Relaxed structures: ZrSeTe

In ZrSeTe, one Se atom in 8 was replaced by N, Cl or As. All runs used one cell of 24 atoms, in which the atoms and the lattice relaxed.

ZrSeTe (P-3m1), relaxed in PBE+D3(BJ) (VASP):
{"group": "P-3m1", "cell": {"a": 3.809, "c": 12.644}, "sites": [["Se", "2d", "1/3", "2/3", 0.8877], ["Te", "2d", "1/3", "2/3", 0.3824], ["Zr", "2c", 0, 0, 0.2325]]}

N substituting for Se in ZrSeTe (P-3m1), 1 in 8, relaxed in PBE+D3(BJ) (VASP):
{"group": "P3m1", "cell": {"a": 7.569, "c": 12.602}, "sites": [["N", "1a", 0, 0, 0.1732], ["Se", "1b", "1/3", "2/3", 0.8877], ["Se", "3d", 0.0005, 0.5002, 0.1096], ["Se", "3d", 0.3329, 0.1664, 0.8885], ["Te", "1a", 0, 0, 0.6149], ["Te", "1b", "1/3", "2/3", 0.37], ["Te", "3d", 0.0011, 0.5005, 0.6155], ["Te", "3d", 0.3379, 0.169, 0.3826], ["Zr", "1c", "2/3", "1/3", 0.2286], ["Zr", "1c", "2/3", "1/3", 0.7663], ["Zr", "3d", 0.1504, 0.3008, 0.2233], ["Zr", "3d", 0.1666, 0.3332, 0.7669]]}

Cl substituting for Se in ZrSeTe (P-3m1), 1 in 8, relaxed in PBE+D3(BJ) (VASP):
{"group": "P3m1", "cell": {"a": 7.604, "c": 12.656}, "sites": [["Cl", "1a", 0, 0, 0.1182], ["Se", "1b", "1/3", "2/3", 0.887], ["Se", "3d", 0.0012, 0.5006, 0.1112], ["Se", "3d", 0.3339, 0.1669, 0.8872], ["Te", "1a", 0, 0, 0.6169], ["Te", "1b", "1/3", "2/3", 0.3841], ["Te", "3d", 0, 0.5, 0.6168], ["Te", "3d", 0.3315, 0.1657, 0.3814], ["Zr", "1c", "2/3", "1/3", 0.2331], ["Zr", "1c", "2/3", "1/3", 0.7665], ["Zr", "3d", 0.1666, 0.3331, 0.7667], ["Zr", "3d", 0.1707, 0.3413, 0.2348]]}

As substituting for Se in ZrSeTe (P-3m1), 1 in 8, relaxed in PBE+D3(BJ) (VASP):
{"group": "P3m1", "cell": {"a": 7.62, "c": 12.562}, "sites": [["As", "1a", 0, 0, 0.111], ["Se", "1b", "1/3", "2/3", 0.8884], ["Se", "3d", 0.3316, 0.1658, 0.8892], ["Se", "3d", 0.5008, 0.0017, 0.1117], ["Te", "1a", 0, 0, 0.617], ["Te", "1b", "1/3", "2/3", 0.3822], ["Te", "3d", 0.334, 0.167, 0.3836], ["Te", "3d", 0.5003, 0.0006, 0.6175], ["Zr", "1c", "2/3", "1/3", 0.2316], ["Zr", "1c", "2/3", "1/3", 0.7688], ["Zr", "3d", 0.1643, 0.3286, 0.2305], ["Zr", "3d", 0.1666, 0.3333, 0.7678]]}
